Relaxed structures: ZrRuIn

Films of ZrRuIn were cut with (001), (010) or (110) faces. Each has the bulk's composition, and bare surfaces. Indices refer to the conventional cell of the ordered crystal (Cmcm). On the tetragonal axes of the simpler crystal in which Zr and In aren't told apart, (001) is of the type {110}, (010) is of the type {001} and (110) is of the type {112}. The in-plane lattice was held at the bulk's, and all atoms relaxed.

ZrRuIn (Cmcm), relaxed in PBEsol:
{"group": "Cmcm", "cell": {"a": 4.317, "b": 11.774, "c": 4.386}, "sites": [["In", "4c", 0, 0.4007, 0.75], ["Ru", "4c", 0, 0.2478, 0.25], ["Zr", "4c", 0, 0.1114, 0.75]]}

The (001) surface of ZrRuIn (Cmcm), 11.0 Å film, relaxed in r2SCAN:
15
Lattice="6.3185 -0.0055 0 -1.5007 4.0935 0 0 0 21.7709" pbc="T T F"
In 4.414 1.618 6.239
Zr 1.43 0.524 6.471
Ru 2.135 3.105 6.654
Ru 2.69 0.986 8.689
In 0.287 2.427 8.658
Zr 3.547 3.622 8.659
Zr 1.203 0.441 10.885
In 4.424 1.622 10.885
Ru 2.032 3.067 10.885
Ru 2.69 0.986 13.082
In 0.287 2.427 13.113
Zr 3.547 3.622 13.112
Ru 2.135 3.105 15.117
Zr 1.43 0.524 15.3
In 4.414 1.618 15.532

The (001) surface of ZrRuIn (Cmcm), 11.0 Å film, relaxed in PBEsol:
15
Lattice="6.2699 -0.0005 0 -1.486 4.0534 0 0 0 21.7709" pbc="T T F"
In 4.39 1.61 6.291
Zr 1.404 0.515 6.517
Ru 2.105 3.071 6.702
Ru 2.678 0.982 8.714
In 0.272 2.399 8.685
Zr 3.547 3.599 8.68
Zr 1.184 0.434 10.885
In 4.409 1.616 10.885
Ru 2.021 3.04 10.885
Ru 2.678 0.982 13.057
In 0.272 2.399 13.085
Zr 3.547 3.599 13.091
Ru 2.105 3.071 15.069
Zr 1.404 0.515 15.254
In 4.39 1.61 15.48

The (010) surface of ZrRuIn (Cmcm), 11.8 Å film, relaxed in r2SCAN:
12
Lattice="4.4295 0 0 0 4.36 0 0 0 22.4357" pbc="T T F"
In 1.107 2.18 6.484
Zr 3.322 0 6.707
Ru 1.107 0 8.24
Ru 3.322 2.18 8.282
Zr 1.107 2.18 9.92
In 3.322 0 10.048
In 1.107 0 12.388
Zr 3.322 2.18 12.516
Ru 3.322 0 14.196
Ru 1.107 2.18 14.154
Zr 1.107 0 15.728
In 3.322 2.18 15.952

The (010) surface of ZrRuIn (Cmcm), 11.8 Å film, relaxed in PBEsol:
12
Lattice="4.3865 0 0 0 4.3172 0 0 0 22.4357" pbc="T T F"
In 1.097 2.159 6.494
Zr 3.29 0 6.729
Ru 1.097 0 8.259
Ru 3.29 2.159 8.298
Zr 1.097 2.159 9.945
In 3.29 0 10.064
In 1.097 0 12.371
Zr 3.29 2.159 12.491
Ru 1.097 2.159 14.138
Ru 3.29 0 14.176
Zr 1.097 0 15.707
In 3.29 2.159 15.942

The (110) surface of ZrRuIn (Cmcm), 8.1 Å film, relaxed in r2SCAN:
12
Lattice="4.4295 0 0 0 6.3185 0 0 0 20.2037" pbc="T T F"
Zr 3.322 4.781 6.677
In 3.322 1.773 7.291
Ru 1.107 3.503 7.26
In 1.107 6.044 8.408
Ru 3.322 4.204 9.111
Zr 1.107 2.705 9.677
Zr 3.322 0.289 10.526
Ru 1.107 5.109 11.093
In 3.322 3.269 11.796
In 1.107 1.222 12.913
Ru 3.322 5.81 12.943
Zr 1.107 4.532 13.527

The (110) surface of ZrRuIn (Cmcm), 8.1 Å film, relaxed in PBEsol:
12
Lattice="4.3865 0 0 0 6.2699 0 0 0 20.2037" pbc="T T F"
Zr 3.29 4.771 6.696
In 3.29 1.778 7.341
Ru 1.097 3.511 7.286
In 1.097 6.023 8.426
Ru 3.29 4.186 9.123
Zr 1.097 2.665 9.679
Zr 3.29 0.306 10.525
Ru 1.097 5.055 11.081
In 3.29 3.219 11.778
In 1.097 1.193 12.863
Ru 3.29 5.73 12.918
Zr 1.097 4.47 13.508
